Relaxed structures: YLuO3

Biaxial strain was applied to YLuO3 in the (0001) plane. Positive strain is tensile. The atoms and the rest of the lattice relaxed, so that the only stress is the imposed one.

YLuO3 (P-3m1), -0.5% biaxial strain in the (0001) plane, relaxed in PBEsol (VASP):
{"group": "P-3m1", "cell": {"a": 3.566, "c": 11.481}, "sites": [["Lu", "2d", "1/3", "2/3", 0.6213], ["O", "1a", 0, 0, 0], ["O", "1b", 0, 0, 0.5], ["O", "2d", "1/3", "2/3", 0.329], ["O", "2d", "1/3", "2/3", 0.8165], ["Y", "2d", "1/3", "2/3", 0.1275]]}

YLuO3 (P-3m1), +0.5% biaxial strain in the (0001) plane, relaxed in PBEsol (VASP):
{"group": "P-3m1", "cell": {"a": 3.602, "c": 11.353}, "sites": [["Lu", "2d", "1/3", "2/3", 0.6213], ["O", "1a", 0, 0, 0], ["O", "1b", 0, 0, 0.5], ["O", "2d", "1/3", "2/3", 0.33], ["O", "2d", "1/3", "2/3", 0.8171], ["Y", "2d", "1/3", "2/3", 0.1279]]}

YLuO3 (P-3m1), +1% biaxial strain in the (0001) plane, relaxed in PBEsol (VASP):
{"group": "P-3m1", "cell": {"a": 3.62, "c": 11.289}, "sites": [["Lu", "2d", "1/3", "2/3", 0.6212], ["O", "1a", 0, 0, 0], ["O", "1b", 0, 0, 0.5], ["O", "2d", "1/3", "2/3", 0.3306], ["O", "2d", "1/3", "2/3", 0.8174], ["Y", "2d", "1/3", "2/3", 0.128]]}

YLuO3 (P-3m1), +1% biaxial strain in the (0001) plane, other dimensions held, relaxed in PBEsol (VASP):
{"group": "P-3m1", "cell": {"a": 3.62, "c": 11.417}, "sites": [["Lu", "2d", "1/3", "2/3", 0.6217], ["O", "1a", 0, 0, 0], ["O", "1b", 0, 0, 0.5], ["O", "2d", "1/3", "2/3", 0.3299], ["O", "2d", "1/3", "2/3", 0.817], ["Y", "2d", "1/3", "2/3", 0.1283]]}
